Crystal record: GaVO4 (I41/a)

This crystal was modelled from ScVO4 (I41/a) by replacing Sc by Ga.

How was it computed?
r2SCAN: meta-GGA DFT (our DFT code), gave the structure
HSE06: hybrid DFT (our DFT code), relaxed for itself
PBEsol: plane-wave DFT (our DFT code), relaxed for itself

Computing times, on virtual CPUs of a shared AMD EPYC server
Method | k-points | One run
r2SCAN (our DFT code) | 5×5×5 | 21 s on 1 CPU
PBEsol (our DFT code) | 5×5×5 | 18 s on 1 CPU
r2SCAN+D3(BJ) (our DFT code) | 5×5×5 | 12 s on 1 CPU
HSE06 (our DFT code) | 4×4×4 | 37 s on 2 CPUs
HISS (our DFT code) | 4×4×4 | 36 s on 2 CPUs
One run is the wall time to compute the 12-atom cell from scratch, at fixed geometry with those k-points, plus any analysis of its bands, orbitals and charges, which differs between methods. Semilocal runs correct the energies, forces and stresses of HSE06 (our DFT code) and HISS (our DFT code) for a coarse k-mesh, and a single run's time leaves them out.

The cell's proportions changed by 63% as it relaxed. Relaxed with PBEsol (VASP) in place of PBEsol (our DFT code), this cell has proportions that differ by 3%, so its geometry is uncertain. The HSE06 k-mesh is coarse, which can put its gap about 0.05 eV off.

Where are the atoms?
The crystal is tetragonal (I41/a). Its primitive cell in extended XYZ format, in Å:
12
Lattice="-4.3825 0 0 0 4.3825 0 2.1913 -2.1913 -7.5392" pbc="T T T"
O -1.182 3.257 -0.893
O -1.009 1.126 -2.876
O -1.065 -1.182 -4.663
O 1.065 -1.009 -6.646
O -3.2 1.126 -0.893
O -3.373 3.257 -2.876
O 1.065 1.182 -4.663
O -1.065 1.009 -6.646
Ga -2.191 0 -3.77
Ga 0 0 0
V 0 2.191 -3.77
V -2.191 2.191 0

What does the calculation predict?
Band gap (eV): r2SCAN gives 2.63, HSE06 gives 4.05, PBEsol gives 2.21
Formation energy (eV/atom): r2SCAN gives −2.202, HSE06 gives −2.087, PBEsol gives −2.049
Volume per atom (Å³): r2SCAN gives 12.07, HSE06 gives 13.28, PBEsol gives 12.28
Mean static permittivity: r2SCAN gives 9.4, PBEsol gives 9.8

In r2SCAN the gap is indirect; the valence edge is mainly O p; the conduction edge is mainly V d. VdW-DF3-opt1 in the program Quantum ESPRESSO has no result, as it relaxes the crystal to another structure. Local-orbital LDA in the program CP2K has no result, as it relaxes the crystal to another structure.

What is known of its stability?
At 0 K, r2SCAN finds no imaginary vibration at the zone centre.